Relaxed structures: In2Ga4N3As3

One point defect at a time was put into In2Ga4N3As3: Ga vacancy (site 4 of 4); As-on-In antisite (3-fold site). The perfect cell has 36 atoms. Its lattice was held, and the atoms relaxed.

A neutral Ga vacancy (site 4 of 4) in In2Ga4N3As3 (P3m1), 36-atom cell, relaxed in PBE (VASP):
{"group": "P31m", "cell": {"a": 6.487, "c": 18.744}, "sites": [["As", "1a", 0, 0, 0.086], ["As", "2b", "1/3", "2/3", 0.1087], ["As", "3c", 0, 0.3207, 0.6274], ["As", "3c", 0, 0.3308, 0.2905], ["Ga", "1a", 0, 0, 0.3474], ["Ga", "2b", "1/3", "2/3", 0.3454], ["Ga", "2b", "1/3", "2/3", 0.973], ["Ga", "3c", 0, 0.3107, 0.1581], ["Ga", "3c", 0, 0.3482, 0.8508], ["In", "1a", 0, 0, 0.7133], ["In", "2b", "1/3", "2/3", 0.7009], ["In", "3c", 0, 0.333, 0.4843], ["N", "1a", 0, 0, 0.452], ["N", "1a", 0, 0, 0.8262], ["N", "2b", "1/3", "2/3", 0.451], ["N", "2b", "1/3", "2/3", 0.8135], ["N", "3c", 0, 0.45, 0.9447]]}

A neutral As-on-In antisite (3-fold site) in In2Ga4N3As3 (P3m1), 36-atom cell, relaxed in PBE (VASP):
{"group": "P31m", "cell": {"a": 6.487, "c": 18.744}, "sites": [["As", "1a", 0, 0, 0.2928], ["As", "1a", 0, 0, 0.4792], ["As", "1a", 0, 0, 0.6184], ["As", "2b", "1/3", "2/3", 0.2921], ["As", "2b", "1/3", "2/3", 0.6295], ["As", "3c", 0, 0.6671, 0.1075], ["Ga", "1a", 0, 0, 0.1605], ["Ga", "1a", 0, 0, 0.8437], ["Ga", "2b", "1/3", "2/3", 0.16], ["Ga", "2b", "1/3", "2/3", 0.8435], ["Ga", "3c", 0, 0.6657, 0.3464], ["Ga", "3c", 0, 0.6671, 0.9732], ["In", "2b", "1/3", "2/3", 0.4866], ["In", "3c", 0, 0.6756, 0.7006], ["N", "1a", 0, 0, 0.9477], ["N", "2b", "1/3", "2/3", 0.9475], ["N", "3c", 0, 0.6649, 0.4519], ["N", "3c", 0, 0.6678, 0.8168]]}
